Monoclinic PtCuAl4 from first principles

The starting structure is that of PtAl2 (Fm-3m), with 1/2 of the Pt replaced by Cu in one ordered arrangement.

The geometry is from r2SCAN (our DFT code, 500 eV cutoff) under symmetry constraints. Single-point runs followed with the hybrid HSE06 (our DFT code). Values from PBEsol (our DFT code) follow a separate relaxation.

Computing times, on virtual CPUs of a shared AMD EPYC server
Method | k-points | One run
r2SCAN (our DFT code) | 8×8×4 | 2.1 min on 1 CPU
r2SCAN (VASP) | 8×8×4 | not given
PBEsol (our DFT code) | 8×8×4 | 78 s on 1 CPU
r2SCAN+SOC (our DFT code) | 8×8×4 | 1.9 min on 2 CPUs
HSE06 (our DFT code) | 8×8×4 | 58 s on 8 CPUs
One run is the wall time to compute the 12-atom cell from scratch, at fixed geometry with those k-points, plus any analysis of its bands, orbitals and charges, which differs between methods.

HSE06 tends to make a metal's bands too wide and its moments too large, so a GGA is often nearer to measurement. The density of states is a broadened average over interpolated bands, and can be 20% or more from the value at the Fermi level itself.

data_PtCuAl4
_symmetry_space_group_name_H-M 'C2/m'
_symmetry_Int_Tables_number 12
_cell_length_a 13.657
_cell_length_b 4.102
_cell_length_c 7.17
_cell_angle_alpha 90
_cell_angle_beta 99.86
_cell_angle_gamma 90
loop_
_atom_site_label
_atom_site_fract_x
_atom_site_fract_y
_atom_site_fract_z
Al1 0.0599 0 0.6811
Al2 0.5653 0 0.1908
Al3 0.1868 0 0.0665
Al4 0.312 0 0.4413
Cu1 0.1261 0 0.3766
Pt1 0.3759 0 0.1278

Formation energy (eV/atom): r2SCAN gives −0.592, PBEsol gives −0.530
Volume per atom (Å³): r2SCAN gives 16.49, PBEsol gives 16.42
Bulk modulus (GPa): PBEsol gives 118
Density of states within 0.4 eV of E_F (states/eV per atom): r2SCAN gives 0.33, HSE06 gives 0.29, PBEsol gives 0.34
Shear modulus (GPa): PBEsol gives 48
Debye temperature from elasticity (K): PBEsol gives 367

It has no band gap in r2SCAN. It has none in HSE06 either. The force field EAM has no result, as it relaxes the parent to another structure.

At 0 K, PBEsol finds no imaginary vibration at the zone centre.